Computed properties of Hf3AuAl3Si2 (P-62m)

Hf3AuAl3Si2 was derived from Hf3IrAl3Si2 (P-62m) by replacing Ir by Au.

How was it computed?
The geometry is from r2SCAN (our DFT code, 500 eV cutoff) under symmetry constraints. Values from PBEsol (our DFT code) follow a separate relaxation.

Computing times, on virtual CPUs of a shared AMD EPYC server
Method | k-points | One run
r2SCAN (our DFT code) | 6×6×8 | 68 s on 1 CPU
PBEsol (our DFT code) | 6×6×8 | 35 s on 1 CPU
TPSS (VASP) | 6×6×8 | not given
SCAN+rVV10 (VASP) | 6×6×8 | not given
HSE06 (our DFT code) | 6×6×8 | 57 s on 8 CPUs
HISS (our DFT code) | 6×6×8 | 53 s on 8 CPUs
One run is the wall time to compute the 9-atom cell from scratch, at fixed geometry with those k-points, plus any analysis of its bands, orbitals and charges, which differs between methods.

The resistivity is only the part that phonons cause in a perfect, ordered crystal, by the Boltzmann equation with harmonic phonons and no thermal expansion. In tests, half of 74 compounds measured 1.1 to 2 times r2SCAN's value, or 1.2 to 2.1 times PBEsol's, in part from their defects. A quarter measured more, carbides often several times as much, and a few about a third less than was computed. Spin-orbit coupling is left out, and can matter with Au or Hf: in tests with Ta, W, Re, Ir and Pt, leaving it out put the resistivity 4 to 36% low. The mean over directions is the inverse of the mean conductivity, and is near a polycrystal's value.

Where are the atoms?
The crystal is hexagonal (P-62m). Its primitive cell in fractional coordinates:
a, b, c = 6.817, 6.817, 3.778 Å; α, β, γ = 90°, 90°, 120°
Al 0.7392 0 0.5
Al 0.2608 0.2608 0.5
Al 0 0.7392 0.5
Si 0.3333 0.6667 0.5
Si 0.6667 0.3333 0.5
Hf 0.4064 0 0
Hf 0.5936 0.5936 0
Hf 0 0.4064 0
Au 0 0 0

What does the calculation predict?
Property | Method and value
Formation energy (eV/atom) | r2SCAN gives −0.557, PBEsol gives −0.572
Volume per atom (Å³) | r2SCAN gives 16.90, PBEsol gives 16.70
Resistivity from phonons at 300 K (mean over directions), in μΩ cm | r2SCAN gives 126, PBEsol gives 129
Bulk modulus (GPa) | PBEsol gives 142

It has no band gap in r2SCAN, and the states at the Fermi level are mainly Hf d. It has none in HSE06 or HISS either.

What is known of its stability?
At 0 K, r2SCAN finds no imaginary vibration in a supercell of 108 atoms, though the machine-learned potential MACE-MPA-0 finds a vibration that is very soft or unstable.